Relaxed structures: KNiF3

In KNiF3, one K atom in 6 was replaced by Sr or Tl. All runs used one cell of 30 atoms, in which the atoms and the lattice relaxed.

Sr substituting for K in KNiF3 (Pm-3m), 1 in 6, spin-polarized, relaxed in r2SCAN (VASP):
{"group": "I4/mmm", "cell": {"a": 5.7, "c": 24.033}, "sites": [["F", "4c", 0, 0.5, 0], ["F", "8f", 0.25, 0.25, 0.25], ["F", "8g", 0, 0.5, 0.1656], ["F", "16m", 0.2396, 0.2396, 0.0777], ["K", "2b", 0, 0, 0.5], ["K", "4e", 0, 0, 0.1685], ["K", "4e", 0, 0, 0.3323], ["Ni", "4d", 0, 0.5, 0.25], ["Ni", "8g", 0, 0.5, 0.0832], ["Sr", "2a", 0, 0, 0]]}

Tl substituting for K in KNiF3 (Pm-3m), 1 in 6, spin-polarized, relaxed in r2SCAN (VASP):
{"group": "I4/mmm", "cell": {"a": 5.668, "c": 24.039}, "sites": [["F", "4c", 0, 0.5, 0], ["F", "8f", 0.25, 0.25, 0.25], ["F", "8g", 0, 0.5, 0.167], ["F", "16m", 0.2464, 0.2464, 0.4149], ["K", "2b", 0, 0, 0.5], ["K", "4e", 0, 0, 0.1671], ["K", "4e", 0, 0, 0.3324], ["Ni", "4d", 0, 0.5, 0.25], ["Ni", "8g", 0, 0.5, 0.0839], ["Tl", "2a", 0, 0, 0]]}
